Relaxed structures: Mn3ZnN

In Mn3ZnN, every Mn atom was replaced by Mg, Ni or Cd. Each began in the structure of Mn3ZnN, and the atoms and the lattice relaxed within its symmetry.

Mn3ZnN (Pm-3m), spin-polarized, not the ground state, relaxed in PBE (VASP):
{"group": "Pm-3m", "cell": {"a": 3.783}, "sites": [["Mn", "3c", 0, 0.5, 0.5], ["N", "1b", 0.5, 0.5, 0.5], ["Zn", "1a", 0, 0, 0]]}

Ni3ZnN (Pm-3m), held on the lattice of Mn3ZnN, spin-polarized, relaxed in PBE (VASP):
{"group": "Pm-3m", "cell": {"a": 3.783}, "sites": [["N", "1b", 0.5, 0.5, 0.5], ["Ni", "3c", 0, 0.5, 0.5], ["Zn", "1a", 0, 0, 0]]}
